Relaxed structures: CdPbBi2

In CdPbBi2, every Pb atom was replaced by Si or Ge. Each began in the structure of CdPbBi2, and the atoms and the lattice relaxed within its symmetry.

CdPbBi2 (I-42d), relaxed in r2SCAN+SOC (our DFT code):
{"group": "I-42d", "cell": {"a": 6.852, "c": 13.788}, "sites": [["Bi", "8d", 0.2349, 0.75, 0.125], ["Cd", "4a", 0, 0, 0], ["Pb", "4b", 0, 0, 0.5]]}

CdPbBi2 (I-42d), relaxed in OFR2 (VASP):
{"group": "I-42d", "cell": {"a": 6.76, "c": 13.56}, "sites": [["Bi", "8d", 0.2354, 0.75, 0.125], ["Cd", "4a", 0, 0, 0], ["Pb", "4b", 0, 0, 0.5]]}

CdSiBi2 (I-42d), relaxed in r2SCAN+SOC (our DFT code):
{"group": "I-42d", "cell": {"a": 6.579, "c": 12.554}, "sites": [["Bi", "8d", 0.2255, 0.75, 0.625], ["Cd", "4a", 0, 0, 0], ["Si", "4b", 0, 0, 0.5]]}

CdSiBi2 (I-42d), relaxed in OFR2 (VASP):
{"group": "I-42d", "cell": {"a": 6.527, "c": 12.38}, "sites": [["Bi", "8d", 0.2257, 0.75, 0.625], ["Cd", "4a", 0, 0, 0], ["Si", "4b", 0, 0, 0.5]]}

CdSiBi2 (I-42d), relaxed in HSE06 (our DFT code):
{"group": "I-42d", "cell": {"a": 6.567, "c": 12.419}, "sites": [["Bi", "8d", 0.2228, 0.75, 0.625], ["Cd", "4a", 0, 0, 0], ["Si", "4b", 0, 0, 0.5]]}

CdGeBi2 (I-42d), relaxed in r2SCAN+SOC (our DFT code):
{"group": "I-42d", "cell": {"a": 6.624, "c": 12.872}, "sites": [["Bi", "8d", 0.2338, 0.75, 0.625], ["Cd", "4a", 0, 0, 0], ["Ge", "4b", 0, 0, 0.5]]}

CdGeBi2 (I-42d), relaxed in OFR2 (VASP):
{"group": "I-42d", "cell": {"a": 6.559, "c": 12.593}, "sites": [["Bi", "8d", 0.2333, 0.75, 0.625], ["Cd", "4a", 0, 0, 0], ["Ge", "4b", 0, 0, 0.5]]}

CdGeBi2 (I-42d), held on the lattice of CdPbBi2, relaxed in r2SCAN (our DFT code):
{"group": "I-42d", "cell": {"a": 6.825, "c": 13.683}, "sites": [["Bi", "8d", 0.2302, 0.75, 0.625], ["Cd", "4a", 0, 0, 0], ["Ge", "4b", 0, 0, 0.5]]}

CdGeBi2 (I-42d), held on the lattice of CdPbBi2, relaxed in PBEsol (our DFT code):
{"group": "I-42d", "cell": {"a": 6.772, "c": 13.586}, "sites": [["Bi", "8d", 0.2323, 0.75, 0.625], ["Cd", "4a", 0, 0, 0], ["Ge", "4b", 0, 0, 0.5]]}

CdGeBi2 (I-42d), held on the lattice of CdPbBi2, relaxed in r2SCAN+SOC (our DFT code):
{"group": "I-42d", "cell": {"a": 6.851, "c": 13.793}, "sites": [["Bi", "8d", 0.2314, 0.75, 0.625], ["Cd", "4a", 0, 0, 0], ["Ge", "4b", 0, 0, 0.5]]}

CdGeBi2 (I-42d), held on the lattice of CdPbBi2, relaxed in OFR2 (VASP):
{"group": "I-42d", "cell": {"a": 6.76, "c": 13.56}, "sites": [["Bi", "8d", 0.2313, 0.75, 0.625], ["Cd", "4a", 0, 0, 0], ["Ge", "4b", 0, 0, 0.5]]}

CdGeBi2 (I-42d), held on the lattice of CdPbBi2, relaxed in HSE06 (our DFT code):
{"group": "I-42d", "cell": {"a": 6.824, "c": 13.643}, "sites": [["Bi", "8d", 0.2284, 0.75, 0.625], ["Cd", "4a", 0, 0, 0], ["Ge", "4b", 0, 0, 0.5]]}
